Relaxed structures: Zr3NbGa2C2

In Zr3NbGa2C2, every Nb atom was replaced by V or Ta. Each began in the structure of Zr3NbGa2C2, and the atoms and the lattice relaxed within its symmetry.

Zr3NbGa2C2 (P-3m1), relaxed in r2SCAN (VASP):
{"group": "P-3m1", "cell": {"a": 3.28, "c": 27.969}, "sites": [["C", "1a", 0, 0, 0], ["C", "1b", 0, 0, 0.5], ["C", "2c", 0, 0, 0.245], ["Ga", "2d", "1/3", "2/3", 0.3728], ["Ga", "2d", "1/3", "2/3", 0.8732], ["Nb", "2d", "1/3", "2/3", 0.2034], ["Zr", "2d", "1/3", "2/3", 0.0458], ["Zr", "2d", "1/3", "2/3", 0.5456], ["Zr", "2d", "1/3", "2/3", 0.7085]]}

Zr3NbGa2C2 (P-3m1), relaxed in PBEsol (VASP):
{"group": "P-3m1", "cell": {"a": 3.249, "c": 27.856}, "sites": [["C", "1a", 0, 0, 0], ["C", "1b", 0, 0, 0.5], ["C", "2c", 0, 0, 0.2449], ["Ga", "2d", "1/3", "2/3", 0.3728], ["Ga", "2d", "1/3", "2/3", 0.8734], ["Nb", "2d", "1/3", "2/3", 0.2034], ["Zr", "2d", "1/3", "2/3", 0.0457], ["Zr", "2d", "1/3", "2/3", 0.5456], ["Zr", "2d", "1/3", "2/3", 0.7088]]}

Zr3VGa2C2 (P-3m1), relaxed in PBEsol (VASP):
{"group": "P-3m1", "cell": {"a": 3.216, "c": 27.437}, "sites": [["C", "1a", 0, 0, 0], ["C", "1b", 0, 0, 0.5], ["C", "2c", 0, 0, 0.2386], ["Ga", "2d", "1/3", "2/3", 0.3697], ["Ga", "2d", "1/3", "2/3", 0.8703], ["V", "2d", "1/3", "2/3", 0.2033], ["Zr", "2d", "1/3", "2/3", 0.0468], ["Zr", "2d", "1/3", "2/3", 0.5465], ["Zr", "2d", "1/3", "2/3", 0.714]]}

Zr3TaGa2C2 (P-3m1), relaxed in PBEsol (VASP):
{"group": "P-3m1", "cell": {"a": 3.243, "c": 27.843}, "sites": [["C", "1a", 0, 0, 0], ["C", "1b", 0, 0, 0.5], ["C", "2c", 0, 0, 0.2442], ["Ga", "2d", "1/3", "2/3", 0.3726], ["Ga", "2d", "1/3", "2/3", 0.8735], ["Ta", "2d", "1/3", "2/3", 0.2031], ["Zr", "2d", "1/3", "2/3", 0.0458], ["Zr", "2d", "1/3", "2/3", 0.5457], ["Zr", "2d", "1/3", "2/3", 0.7089]]}
